B2AlP2As (P3m1)

This crystal was built from Ga2AlP2As (P3m1; itself made from GaP by substitution) by replacing Ga by B.

How was it computed?
VASP relaxed the cell in PBE, with PBE PAW potentials (B, Al, P, As), a 520 eV cutoff, Gaussian smearing of 0.02 eV. That geometry also served for G0W0@PBE (ABINIT). A copy was also relaxed with the machine-learned potential PET-MAD-S 1.6.

The G0W0@PBE gap is rough, as its k-mesh is coarse. The formation energy's elemental references include orthorhombic P.

What does the calculation predict?
Property | PBE | G0W0@PBE | PET-MAD-S 1.6
Band gap (eV) | 0.58 | 1.34 | n/a
Formation energy (eV/atom) | −0.172 | n/a | −0.253
Volume per atom (Å³) | 15.36 | n/a | 15.10
Mean static permittivity | 10.8 | n/a | n/a
Bulk modulus (GPa) | 111 | n/a | 111

In PBE the gap is indirect; the valence edge is mainly P p. The hybrid PBE0@PBE in the program GPAW disagrees on the band gap, giving 1.92 eV.

What is known of its stability?
At 0 K, PBE finds no imaginary vibration at the zone centre.

Where are the atoms?
data_B2AlP2As
_symmetry_space_group_name_H-M 'P3m1'
_symmetry_Int_Tables_number 156
_cell_length_a 3.484
_cell_length_b 3.484
_cell_length_c 8.768
_cell_angle_alpha 90
_cell_angle_beta 90
_cell_angle_gamma 120
loop_
_atom_site_label
_atom_site_fract_x
_atom_site_fract_y
_atom_site_fract_z
Al1 0.3333 0.6667 0.3374
P1 0 0 0.7504
P2 0.6667 0.3333 0.4545
B1 0 0 0.9738
B2 0.6667 0.3333 0.6801
As1 0.3333 0.6667 0.0537

Computing times, on virtual CPUs of a shared server
Method | k-points | One run
PBE (VASP) | 8×8×3 | not given
MS2 (GPAW) | 8×8×3 | 58 s on 2 CPUs
PBE0@PBE (GPAW) | 4×4×2 | 50 s on 1 CPU
G0W0@PBE (ABINIT) | 4×4×1 | not given
PET-MAD-S 1.6 | n/a | under 1 s on 1 CPU
One run is the wall time to compute the 6-atom cell from scratch, at fixed geometry with those k-points, plus any analysis of its bands, orbitals and charges, which differs between methods.